Relaxed structures: K2Te

In K2Te, every Te atom was replaced by O or Se. Each began in the structure of K2Te, and the atoms and the lattice relaxed within its symmetry.

K2Se (Fm-3m), held on the lattice of K2Te, relaxed in r2SCAN (VASP):
{"group": "Fm-3m", "cell": {"a": 8.184}, "sites": [["K", "8c", 0.25, 0.25, 0.25], ["Se", "4a", 0, 0, 0]]}
